Relaxed structures: Ta2Te3

A uniaxial stress strained Ta2Te3 along [010]. Positive strain is tensile. The atoms and the rest of the lattice relaxed, so that the only stress is the imposed one.

Ta2Te3 (C2/m), -0.5% uniaxial strain along [010], relaxed in r2SCAN+D3(BJ) (VASP):
{"group": "C2/m", "cell": {"a": 14.624, "b": 3.499, "c": 12.243, "beta": 123.14}, "sites": [["Ta", "4i", 0.0834, 0, 0.1452], ["Ta", "4i", 0.227, 0.5, 0.388], ["Te", "4i", 0.0683, 0, 0.3621], ["Te", "4i", 0.1036, 0.5, 0.9718], ["Te", "4i", 0.19, 0.5, 0.7136]]}

Ta2Te3 (C2/m), -0.5% uniaxial strain along [010], relaxed in rev-vdW-DF2 (VASP):
{"group": "C2/m", "cell": {"a": 14.78, "b": 3.467, "c": 12.198, "beta": 122.94}, "sites": [["Ta", "4i", 0.083, 0, 0.1455], ["Ta", "4i", 0.2257, 0.5, 0.388], ["Te", "4i", 0.0676, 0, 0.3656], ["Te", "4i", 0.1031, 0.5, 0.97], ["Te", "4i", 0.191, 0.5, 0.7166]]}

Ta2Te3 (C2/m), -1% uniaxial strain along [010], relaxed in r2SCAN+D3(BJ) (VASP):
{"group": "C2/m", "cell": {"a": 14.653, "b": 3.481, "c": 12.247, "beta": 123.13}, "sites": [["Ta", "4i", 0.0834, 0, 0.1452], ["Ta", "4i", 0.2271, 0.5, 0.3882], ["Te", "4i", 0.0684, 0, 0.3623], ["Te", "4i", 0.1035, 0.5, 0.9715], ["Te", "4i", 0.1902, 0.5, 0.7141]]}

Ta2Te3 (C2/m), -1% uniaxial strain along [010], relaxed in rev-vdW-DF2 (VASP):
{"group": "C2/m", "cell": {"a": 14.837, "b": 3.45, "c": 12.198, "beta": 122.91}, "sites": [["Ta", "4i", 0.083, 0, 0.1457], ["Ta", "4i", 0.2255, 0.5, 0.388], ["Te", "4i", 0.0678, 0, 0.3661], ["Te", "4i", 0.1027, 0.5, 0.9695], ["Te", "4i", 0.1918, 0.5, 0.7174]]}

Ta2Te3 (C2/m), -1.5% uniaxial strain along [010], relaxed in r2SCAN+D3(BJ) (VASP):
{"group": "C2/m", "cell": {"a": 14.692, "b": 3.463, "c": 12.246, "beta": 123.08}, "sites": [["Ta", "4i", 0.0834, 0, 0.1453], ["Ta", "4i", 0.227, 0.5, 0.3883], ["Te", "4i", 0.0684, 0, 0.3628], ["Te", "4i", 0.1032, 0.5, 0.9711], ["Te", "4i", 0.1906, 0.5, 0.7148]]}

Ta2Te3 (C2/m), -1.5% uniaxial strain along [010], relaxed in rev-vdW-DF2 (VASP):
{"group": "C2/m", "cell": {"a": 14.89, "b": 3.433, "c": 12.197, "beta": 122.89}, "sites": [["Ta", "4i", 0.083, 0, 0.1458], ["Ta", "4i", 0.2253, 0.5, 0.3881], ["Te", "4i", 0.0679, 0, 0.3667], ["Te", "4i", 0.1023, 0.5, 0.9691], ["Te", "4i", 0.1925, 0.5, 0.7184]]}

Ta2Te3 (C2/m), -1.5% uniaxial strain along [010], other dimensions held, relaxed in r2SCAN+D3(BJ) (VASP):
{"group": "C2/m", "cell": {"a": 14.598, "b": 3.463, "c": 12.241, "beta": 123.17}, "sites": [["Ta", "4i", 0.0835, 0, 0.1453], ["Ta", "4i", 0.2276, 0.5, 0.3885], ["Te", "4i", 0.0677, 0, 0.3619], ["Te", "4i", 0.1044, 0.5, 0.9719], ["Te", "4i", 0.1889, 0.5, 0.7137]]}

Ta2Te3 (C2/m), -1.5% uniaxial strain along [010], other dimensions held, relaxed in rev-vdW-DF2 (VASP):
{"group": "C2/m", "cell": {"a": 14.728, "b": 3.433, "c": 12.192, "beta": 122.93}, "sites": [["Ta", "4i", 0.083, 0, 0.1456], ["Ta", "4i", 0.2262, 0.5, 0.3884], ["Te", "4i", 0.0667, 0, 0.3654], ["Te", "4i", 0.1043, 0.5, 0.9703], ["Te", "4i", 0.19, 0.5, 0.7168]]}
